Relaxed structures: Ag2F

One point defect at a time was put into Ag2F: F vacancy; Ag vacancy. The perfect cell has 27 atoms. Its lattice was held, and the atoms relaxed.

Ag2F (P-3m1), relaxed in r2SCAN:
{"group": "P-3m1", "cell": {"a": 2.995, "c": 5.722}, "sites": [["Ag", "2d", "1/3", "2/3", 0.3068], ["F", "1a", 0, 0, 0]]}

A neutral F vacancy in Ag2F (P-3m1), 27-atom cell, relaxed in r2SCAN:
{"group": "R-3m", "cell": {"a": 8.986, "c": 17.166}, "sites": [["Ag", "18h", 0.1082, 0.2165, 0.1018], ["Ag", "18h", 0.1105, 0.5552, 0.4362], ["Ag", "18h", 0.1105, 0.221, 0.4357], ["F", "6c", 0, 0, 0.3313], ["F", "18f", 0, 0.3286, 0]]}

A neutral Ag vacancy in Ag2F (P-3m1), 27-atom cell, relaxed in r2SCAN:
{"group": "R3m", "cell": {"a": 8.986, "c": 17.166}, "sites": [["Ag", "3a", 0, 0, 0.4519], ["Ag", "3a", 0, 0, 0.7875], ["Ag", "9b", 0.2217, 0.1108, 0.3222], ["Ag", "9b", 0.2217, 0.1108, 0.6584], ["Ag", "9b", 0.2219, 0.4438, 0.6587], ["Ag", "18c", 0.0006, 0.3275, 0.121], ["F", "9b", 0.1016, 0.5508, 0.8895], ["F", "9b", 0.109, 0.2181, 0.8908], ["F", "9b", 0.1105, 0.2211, 0.5522]]}
